Orthorhombic LiAuClI from first principles

This crystal was built from AgAuClI (Pmm2; itself made from AgI by substitution) by replacing Ag by Cu, then replacing Cu by Li.

Method
Structure relaxed by PBE+D3(BJ) in the program ABINIT. Also run on that structure: the hybrid PBE0 (VASP), r2SCAN+D4 (VASP) and PBE+D3 (VASP).

Computing times, on virtual CPUs of a shared server
Method | k-points | One run
PBE+D3(BJ) (ABINIT) | 8×8×5 | 1.7 min on 12 CPUs
PBE+D3 (VASP) | 8×8×5 | not given
r2SCAN+D4 (VASP) | 8×8×5 | not given
PBE0 (VASP) | 4×4×3 | not given
One run is the wall time to compute the 4-atom cell from scratch, at fixed geometry with those k-points, plus any analysis of its bands, orbitals and charges, which differs between methods.

An atom moved by 1.5 Å as the cell relaxed, so its bonds may not be those that it was built with. The cell's proportions changed by 34% as it relaxed. A machine-learned potential finds that this structure, once disturbed, distorts and gains at least 50 meV per atom. Spin-orbit coupling is left out of the properties listed below, though the crystal holds I. The formation energy's elemental references include the I2 molecule.

Properties
Band gap (eV): PBE+D3(BJ) gives 1.26, PBE0 gives 3.04, r2SCAN+D4 gives 1.59, PBE+D3 gives 1.27
Formation energy (eV/atom): PBE+D3(BJ) gives −0.831
Volume per atom (Å³): PBE+D3(BJ) gives 26.28
Harmonic-mean electron mass (m_e): r2SCAN+D4 gives 0.300, PBE+D3 gives 0.279

In PBE+D3(BJ) the gap is direct; the valence edge is mainly Au d and I p. The machine-learned potential SevenNet-0+D3(BJ) has no result, as it relaxes the crystal to another structure.

Structure
The crystal is orthorhombic (Pmm2). Its primitive cell in fractional coordinates:
a, b, c = 4.326, 4.647, 5.23 Å; α, β, γ = 90°, 90°, 90°
Cl 0 0.5 0.7992
Li 0 0 0.7095
I 0.5 0 0.3697
Au 0.5 0.5 0.1216

Li has 2 Cl at 2.37 and 2 I at 2.80 Å; Au has 2 Cl at 2.74 and 2 I at 2.66 Å.